Relaxed structures: Ge2Ga2S5

In Ge2Ga2S5, every Ga atom was replaced by Al, Sc or Sb. Each began in the structure of Ge2Ga2S5, and the atoms and the lattice relaxed within its symmetry.

Ge2Ga2S5 (P-3m1), unstable to distortion according to a learned potential, relaxed in LDA (SIESTA):
{"group": "P-3m1", "cell": {"a": 3.605, "c": 14.716}, "sites": [["Ga", "2c", 0, 0, 0.3277], ["Ge", "2d", "1/3", "2/3", 0.8912], ["S", "1a", 0, 0, 0], ["S", "2d", "1/3", "2/3", 0.2138], ["S", "2d", "1/3", "2/3", 0.5967]]}

Ge2Al2S5 (P-3m1), relaxed in rev-vdW-DF2 (VASP):
{"group": "P-3m1", "cell": {"a": 3.619, "c": 15.082}, "sites": [["Al", "2c", 0, 0, 0.326], ["Ge", "2d", "1/3", "2/3", 0.8919], ["S", "1a", 0, 0, 0], ["S", "2d", "1/3", "2/3", 0.2187], ["S", "2d", "1/3", "2/3", 0.6025]]}

Ge2Al2S5 (P-3m1), relaxed in LDA (SIESTA):
{"group": "P-3m1", "cell": {"a": 3.577, "c": 14.847}, "sites": [["Al", "2c", 0, 0, 0.325], ["Ge", "2d", "1/3", "2/3", 0.8922], ["S", "1a", 0, 0, 0], ["S", "2d", "1/3", "2/3", 0.2176], ["S", "2d", "1/3", "2/3", 0.6017]]}

Ge2Sc2S5 (P-3m1), relaxed in LDA (SIESTA):
{"group": "P-3m1", "cell": {"a": 3.702, "c": 14.872}, "sites": [["Ge", "2d", "1/3", "2/3", 0.8957], ["S", "1a", 0, 0, 0], ["S", "2d", "1/3", "2/3", 0.2111], ["S", "2d", "1/3", "2/3", 0.5971], ["Sc", "2c", 0, 0, 0.3226]]}

Ge2Sb2S5 (P-3m1), relaxed in LDA (SIESTA):
{"group": "P-3m1", "cell": {"a": 3.831, "c": 15.033}, "sites": [["Ge", "2d", "1/3", "2/3", 0.8985], ["S", "1a", 0, 0, 0], ["S", "2d", "1/3", "2/3", 0.2013], ["S", "2d", "1/3", "2/3", 0.5796], ["Sb", "2c", 0, 0, 0.3222]]}

Ge2Sb2S5 (P-3m1), held on the lattice of Ge2Ga2S5, relaxed in rev-vdW-DF2 (VASP):
{"group": "P-3m1", "cell": {"a": 3.659, "c": 14.998}, "sites": [["Ge", "2d", "1/3", "2/3", 0.8977], ["S", "1a", 0, 0, 0], ["S", "2d", "1/3", "2/3", 0.2025], ["S", "2d", "1/3", "2/3", 0.5719], ["Sb", "2c", 0, 0, 0.3261]]}

Ge2Sb2S5 (P-3m1), held on the lattice of Ge2Ga2S5, relaxed in LDA (SIESTA):
{"group": "P-3m1", "cell": {"a": 3.605, "c": 14.717}, "sites": [["Ge", "2d", "1/3", "2/3", 0.8977], ["S", "1a", 0, 0, 0], ["S", "2d", "1/3", "2/3", 0.2025], ["S", "2d", "1/3", "2/3", 0.5657], ["Sb", "2c", 0, 0, 0.3281]]}
